Relaxed structures: SrPdAs

Films of SrPdAs with (11-20) faces were cut to different thicknesses. Each has the bulk's composition, and bare surfaces. The in-plane lattice was held at the bulk's, and all atoms relaxed.

SrPdAs (P63/mmc), relaxed in PBEsol:
{"group": "P6_3/mmc", "cell": {"a": 4.245, "c": 8.872}, "sites": [["As", "2d", "1/3", "2/3", 0.75], ["Pd", "2c", "1/3", "2/3", 0.25], ["Sr", "2a", 0, 0, 0]]}

The (11-20) surface of SrPdAs (P63/mmc), 4.2 Å film, relaxed in PBEsol:
12
Lattice="8.8725 0 0 0 7.3529 0 0 0 15.1226" pbc="T T F"
As 2.218 0.748 6.164
As 6.654 6.605 6.164
Sr 0 3.676 6.584
Sr 4.436 3.676 6.584
Pd 6.654 1.429 7.119
Pd 2.218 5.924 7.119
Pd 2.218 2.248 8.003
Pd 6.654 5.105 8.003
Sr 0 0 8.539
Sr 4.436 0 8.539
As 6.654 2.928 8.959
As 2.218 4.424 8.959

The (11-20) surface of SrPdAs (P63/mmc), 6.4 Å film, relaxed in PBEsol:
18
Lattice="8.8725 0 0 0 7.3529 0 0 0 17.2452" pbc="T T F"
As 2.218 1.3 6.48
As 6.654 6.053 6.48
Sr 0 3.676 6.58
Sr 4.436 3.676 6.58
Pd 6.654 1.104 6.697
Pd 2.218 6.249 6.697
Sr 0 0 8.623
Sr 4.436 0 8.623
Pd 2.218 2.385 8.623
As 6.654 2.526 8.623
As 2.218 4.827 8.623
Pd 6.654 4.968 8.623
Pd 6.654 1.104 10.548
Pd 2.218 6.249 10.548
Sr 0 3.676 10.666
Sr 4.436 3.676 10.666
As 2.218 1.3 10.765
As 6.654 6.053 10.765

The (11-20) surface of SrPdAs (P63/mmc), 8.5 Å film, relaxed in PBEsol:
24
Lattice="8.8725 0 0 0 7.3529 0 0 0 19.3678" pbc="T T F"
As 2.218 1.25 6.409
As 6.654 6.103 6.409
Sr 0 3.676 6.623
Sr 4.436 3.676 6.623
Pd 6.654 1.146 6.713
Pd 2.218 6.207 6.713
Sr 0 0 8.547
Sr 4.436 0 8.547
Pd 2.218 2.42 8.522
Pd 6.654 4.933 8.522
As 6.654 2.469 8.715
As 2.218 4.884 8.715
As 2.218 1.207 10.653
As 6.654 6.145 10.653
Pd 6.654 1.256 10.845
Sr 0 3.676 10.821
Sr 4.436 3.676 10.821
Pd 2.218 6.097 10.845
Sr 0 0 12.745
Sr 4.436 0 12.745
Pd 2.218 2.531 12.654
Pd 6.654 4.822 12.654
As 6.654 2.426 12.958
As 2.218 4.927 12.958
